Relaxed structures: GaAs

One point defect at a time was put into GaAs: As vacancy; Li interstitial. The perfect cell has 32 atoms. Its lattice was held, and the atoms relaxed.

A neutral Li interstitial in GaAs (F-43m), 32-atom cell, relaxed in PBE (GPAW):
{"group": "I-43m", "cell": {"a": 11.536}, "sites": [["As", "8c", 0.1271, 0.1271, 0.8729], ["As", "24g", 0.1237, 0.375, 0.625], ["Ga", "8c", 0.2469, 0.2469, 0.2469], ["Ga", "12d", 0, 0.25, 0.5], ["Ga", "12e", 0, 0, 0.2537], ["Li", "2a", 0, 0, 0]]}
